Relaxed structures: GaIn4As3P2

Hydrostatic pressure was applied to GaIn4As3P2. The atoms and the lattice relaxed at each pressure.

GaIn4As3P2 (R3m), relaxed in SG4 (VASP):
{"group": "R3m", "cell": {"a": 4.177, "c": 51.371}, "sites": [["As", "3a", 0, 0, 0.149], ["As", "3a", 0, 0, 0.3537], ["As", "3a", 0, 0, 0.951], ["Ga", "3a", 0, 0, 0.4014], ["In", "3a", 0, 0, 0.002], ["In", "3a", 0, 0, 0.2], ["In", "3a", 0, 0, 0.599], ["In", "3a", 0, 0, 0.797], ["P", "3a", 0, 0, 0.5496], ["P", "3a", 0, 0, 0.7474]]}

GaIn4As3P2 (R3m), relaxed in PBE0 (our DFT code):
{"group": "R3m", "cell": {"a": 4.193, "c": 51.583}, "sites": [["As", "3a", 0, 0, 0.0491], ["As", "3a", 0, 0, 0.6465], ["As", "3a", 0, 0, 0.851], ["Ga", "3a", 0, 0, 0.5989], ["In", "3a", 0, 0, 0.2028], ["In", "3a", 0, 0, 0.4009], ["In", "3a", 0, 0, 0.7999], ["In", "3a", 0, 0, 0.9981], ["P", "3a", 0, 0, 0.2524], ["P", "3a", 0, 0, 0.4503]]}

GaIn4As3P2 (R3m), at 1 GPa, relaxed in r2SCAN (our DFT code):
{"group": "R3m", "cell": {"a": 4.177, "c": 51.366}, "sites": [["As", "3a", 0, 0, 0.049], ["As", "3a", 0, 0, 0.6464], ["As", "3a", 0, 0, 0.851], ["Ga", "3a", 0, 0, 0.5989], ["In", "3a", 0, 0, 0.2029], ["In", "3a", 0, 0, 0.4008], ["In", "3a", 0, 0, 0.8], ["In", "3a", 0, 0, 0.9981], ["P", "3a", 0, 0, 0.2526], ["P", "3a", 0, 0, 0.4503]]}

GaIn4As3P2 (R3m), at 1 GPa, relaxed in PBEsol (our DFT code):
{"group": "R3m", "cell": {"a": 4.161, "c": 51.161}, "sites": [["As", "3a", 0, 0, 0.149], ["As", "3a", 0, 0, 0.3537], ["As", "3a", 0, 0, 0.951], ["Ga", "3a", 0, 0, 0.4013], ["In", "3a", 0, 0, 0.0019], ["In", "3a", 0, 0, 0.2], ["In", "3a", 0, 0, 0.5991], ["In", "3a", 0, 0, 0.797], ["P", "3a", 0, 0, 0.5496], ["P", "3a", 0, 0, 0.7474]]}

GaIn4As3P2 (R3m), at 1 GPa, relaxed in PBE0 (our DFT code):
{"group": "R3m", "cell": {"a": 4.172, "c": 51.345}, "sites": [["As", "3a", 0, 0, 0.149], ["As", "3a", 0, 0, 0.3535], ["As", "3a", 0, 0, 0.9509], ["Ga", "3a", 0, 0, 0.4011], ["In", "3a", 0, 0, 0.0019], ["In", "3a", 0, 0, 0.2], ["In", "3a", 0, 0, 0.5991], ["In", "3a", 0, 0, 0.7972], ["P", "3a", 0, 0, 0.5497], ["P", "3a", 0, 0, 0.7475]]}

GaIn4As3P2 (R3m), at 2 GPa, relaxed in r2SCAN (our DFT code):
{"group": "R3m", "cell": {"a": 4.156, "c": 51.142}, "sites": [["As", "3a", 0, 0, 0.049], ["As", "3a", 0, 0, 0.6463], ["As", "3a", 0, 0, 0.851], ["Ga", "3a", 0, 0, 0.5988], ["In", "3a", 0, 0, 0.2029], ["In", "3a", 0, 0, 0.4009], ["In", "3a", 0, 0, 0.8], ["In", "3a", 0, 0, 0.9981], ["P", "3a", 0, 0, 0.2526], ["P", "3a", 0, 0, 0.4503]]}

GaIn4As3P2 (R3m), at 2 GPa, relaxed in PBEsol (our DFT code):
{"group": "R3m", "cell": {"a": 4.14, "c": 50.928}, "sites": [["As", "3a", 0, 0, 0.149], ["As", "3a", 0, 0, 0.3537], ["As", "3a", 0, 0, 0.951], ["Ga", "3a", 0, 0, 0.4014], ["In", "3a", 0, 0, 0.0019], ["In", "3a", 0, 0, 0.2], ["In", "3a", 0, 0, 0.599], ["In", "3a", 0, 0, 0.797], ["P", "3a", 0, 0, 0.5496], ["P", "3a", 0, 0, 0.7473]]}

GaIn4As3P2 (R3m), at 2 GPa, relaxed in PBE0 (our DFT code):
{"group": "R3m", "cell": {"a": 4.152, "c": 51.124}, "sites": [["As", "3a", 0, 0, 0.149], ["As", "3a", 0, 0, 0.3536], ["As", "3a", 0, 0, 0.951], ["Ga", "3a", 0, 0, 0.4012], ["In", "3a", 0, 0, 0.0019], ["In", "3a", 0, 0, 0.2], ["In", "3a", 0, 0, 0.5991], ["In", "3a", 0, 0, 0.7971], ["P", "3a", 0, 0, 0.5497], ["P", "3a", 0, 0, 0.7475]]}

GaIn4As3P2 (R3m), at 3 GPa, relaxed in r2SCAN (our DFT code):
{"group": "R3m", "cell": {"a": 4.137, "c": 50.933}, "sites": [["As", "3a", 0, 0, 0.149], ["As", "3a", 0, 0, 0.3537], ["As", "3a", 0, 0, 0.9511], ["Ga", "3a", 0, 0, 0.4012], ["In", "3a", 0, 0, 0.0019], ["In", "3a", 0, 0, 0.2], ["In", "3a", 0, 0, 0.5991], ["In", "3a", 0, 0, 0.797], ["P", "3a", 0, 0, 0.5497], ["P", "3a", 0, 0, 0.7473]]}

GaIn4As3P2 (R3m), at 3 GPa, relaxed in PBEsol (our DFT code):
{"group": "R3m", "cell": {"a": 4.12, "c": 50.715}, "sites": [["As", "3a", 0, 0, 0.149], ["As", "3a", 0, 0, 0.3538], ["As", "3a", 0, 0, 0.951], ["Ga", "3a", 0, 0, 0.4014], ["In", "3a", 0, 0, 0.0019], ["In", "3a", 0, 0, 0.2], ["In", "3a", 0, 0, 0.599], ["In", "3a", 0, 0, 0.7969], ["P", "3a", 0, 0, 0.5496], ["P", "3a", 0, 0, 0.7473]]}

GaIn4As3P2 (R3m), at 3 GPa, relaxed in SG4 (VASP):
{"group": "R3m", "cell": {"a": 4.114, "c": 50.687}, "sites": [["As", "3a", 0, 0, 0.149], ["As", "3a", 0, 0, 0.3539], ["As", "3a", 0, 0, 0.9511], ["Ga", "3a", 0, 0, 0.4016], ["In", "3a", 0, 0, 0.002], ["In", "3a", 0, 0, 0.2], ["In", "3a", 0, 0, 0.5989], ["In", "3a", 0, 0, 0.7968], ["P", "3a", 0, 0, 0.5496], ["P", "3a", 0, 0, 0.7472]]}

GaIn4As3P2 (R3m), at 3 GPa, relaxed in PBE0 (our DFT code):
{"group": "R3m", "cell": {"a": 4.133, "c": 50.917}, "sites": [["As", "3a", 0, 0, 0.049], ["As", "3a", 0, 0, 0.6464], ["As", "3a", 0, 0, 0.851], ["Ga", "3a", 0, 0, 0.5988], ["In", "3a", 0, 0, 0.2029], ["In", "3a", 0, 0, 0.4009], ["In", "3a", 0, 0, 0.8], ["In", "3a", 0, 0, 0.9981], ["P", "3a", 0, 0, 0.2526], ["P", "3a", 0, 0, 0.4504]]}
